Trigonal Ti5MoAl2C4 from first principles

Ti5MoAl2C4 was built from Ti5TaAl2C4 (P-3m1; itself made from Ti3AlC2 by substitution) by replacing Ta by Mo.

How was it computed?
Structure relaxed by r2SCAN in our DFT code. Relaxed separately: the hybrid HSE06 (our DFT code).

Computing times, on virtual CPUs of a shared AMD EPYC server
Method | k-points | One run
r2SCAN (our DFT code) | 12×12×2 | 37 s on 1 CPU
r2SCAN+rVV10 (VASP) | 12×12×2 | not given
HSE06 (our DFT code) | 11×11×2 | 57 s on 6 CPUs
HISS (our DFT code) | 11×11×2 | 61 s on 6 CPUs
PBEsol+DMFT (w2dynamics) | 14×14×2 | not given
One run is the wall time to compute the 12-atom cell from scratch, at fixed geometry with those k-points, plus any analysis of its bands, orbitals and charges, which differs between methods. DMFT's k-points and times are for primitive cells, which can have fewer atoms, and one run covers its bands and all the iterations of its loop.

The formation energy's elemental references include diamond-cubic C. The resistivity is only the part that phonons cause in a perfect, ordered crystal, by the Boltzmann equation with harmonic phonons and no thermal expansion. In tests, half of 74 compounds measured 1.1 to 2 times r2SCAN's value, or 1.2 to 2.1 times PBEsol's, in part from their defects. A quarter measured more, carbides often several times as much, and a few about a third less than was computed. The mean over directions is the inverse of the mean conductivity, and is near a polycrystal's value. HSE06 tends to make a metal's bands too wide and its moments too large, so a GGA is often nearer to measurement.

Where are the atoms?
The crystal is trigonal (P-3m1). Its primitive cell in POSCAR format:
Ti5MoAl2C4
1.0
3.0663 0 0
-1.5332 2.6555 0
0 0 18.5813
C Al Ti Mo
4 2 5 1
Direct
0.3333 0.6667 0.4296
0.6667 0.3333 0.9305
0.3333 0.6667 0.0695
0.6667 0.3333 0.5704
0 0 0.75
0 0 0.25
0.6667 0.3333 0.3724
0.3333 0.6667 0.8722
0.3333 0.6667 0.6276
0.6667 0.3333 0.1278
0 0 0
0 0 0.5

What does the calculation predict?
Method | Formation energy (eV/atom) | Volume per atom (Å³) | Resistivity from phonons at 300 K (mean over directions), in μΩ cm
r2SCAN | −0.795 | 12.61 | 35.6
HSE06 | −0.803 | 12.42 | n/a

It has no band gap in r2SCAN, and the states at the Fermi level are mainly Ti d. It has none in HSE06 or HISS either. Dynamical mean-field theory (PBEsol+DMFT in w2dynamics; U = 3.2 eV and J = 0.53 eV on Mo d; U = 3.7 eV and J = 0.57 eV on Ti d) describes the paramagnet at 600 K. Such results depend on U and J. The paramagnet is a Fermi liquid. It has a mass enhancement of 1.1 and no large unscreened d moment.

What is known of its stability?
At 0 K, r2SCAN finds no imaginary vibration in a supercell of 600 atoms.